Relaxed structures: BaAu2Al2

The crystal structure of BaAu2Al2 at 0.5 GPa was changed from P4/nmm to I4/mmm or C2/m. The composition was held, and the atoms and the lattice relaxed at 0.5 GPa within each structure's symmetry.

BaAu2Al2 (P4/nmm), at 0.5 GPa, relaxed in optB86b-vdW (VASP):
{"group": "P4/nmm", "origin": 2, "cell": {"a": 4.611, "c": 10.509}, "sites": [["Al", "2b", 0.25, 0.75, 0.5], ["Al", "2c", 0.25, 0.25, 0.1221], ["Au", "2a", 0.25, 0.75, 0], ["Au", "2c", 0.25, 0.25, 0.3741], ["Ba", "2c", 0.25, 0.25, 0.7494]]}

BaAu2Al2 (P4/nmm), at 0.5 GPa, relaxed in MS2 (GPAW):
{"group": "P4/nmm", "origin": 2, "cell": {"a": 4.598, "c": 10.54}, "sites": [["Al", "2b", 0.25, 0.75, 0.5], ["Al", "2c", 0.25, 0.25, 0.1215], ["Au", "2a", 0.25, 0.75, 0], ["Au", "2c", 0.25, 0.25, 0.3749], ["Ba", "2c", 0.25, 0.25, 0.7497]]}

BaAu2Al2 (I4/mmm), at 0.5 GPa, relaxed in r2SCAN (VASP):
{"group": "I4/mmm", "cell": {"a": 4.663, "c": 10.673}, "sites": [["Al", "4e", 0, 0, 0.3618], ["Au", "4d", 0, 0.5, 0.25], ["Ba", "2a", 0, 0, 0]]}

BaAu2Al2 (I4/mmm), at 0.5 GPa, relaxed in PBEsol (GPAW):
{"group": "I4/mmm", "cell": {"a": 4.629, "c": 10.574}, "sites": [["Al", "4e", 0, 0, 0.3649], ["Au", "4d", 0, 0.5, 0.25], ["Ba", "2a", 0, 0, 0]]}

BaAu2Al2 (I4/mmm), at 0.5 GPa, relaxed in optB86b-vdW (VASP):
{"group": "I4/mmm", "cell": {"a": 4.674, "c": 10.488}, "sites": [["Al", "4e", 0, 0, 0.3653], ["Au", "4d", 0, 0.5, 0.25], ["Ba", "2a", 0, 0, 0]]}

BaAu2Al2 (I4/mmm), at 0.5 GPa, relaxed in MS2 (GPAW):
{"group": "I4/mmm", "cell": {"a": 4.646, "c": 10.545}, "sites": [["Al", "4e", 0, 0, 0.3653], ["Au", "4d", 0, 0.5, 0.25], ["Ba", "2a", 0, 0, 0]]}

BaAu2Al2 (C2/m), at 0.5 GPa, relaxed in r2SCAN (VASP):
{"group": "C2/m", "cell": {"a": 6.587, "b": 6.598, "c": 6.267, "beta": 121.64}, "sites": [["Al", "4i", 0.138, 0.5, 0.276], ["Au", "4h", 0, 0.2497, 0.5], ["Ba", "2a", 0, 0, 0]]}

BaAu2Al2 (C2/m), at 0.5 GPa, relaxed in PBEsol (GPAW):
{"group": "C2/m", "cell": {"a": 6.546, "b": 6.547, "c": 6.209, "beta": 121.66}, "sites": [["Al", "4i", 0.1344, 0.5, 0.27], ["Au", "4h", 0, 0.2488, 0.5], ["Ba", "2a", 0, 0, 0]]}

BaAu2Al2 (C2/m), at 0.5 GPa, relaxed in MS2 (GPAW):
{"group": "C2/m", "cell": {"a": 6.574, "b": 6.578, "c": 6.201, "beta": 121.93}, "sites": [["Al", "4i", 0.1343, 0.5, 0.2694], ["Au", "4h", 0, 0.2493, 0.5], ["Ba", "2a", 0, 0, 0]]}
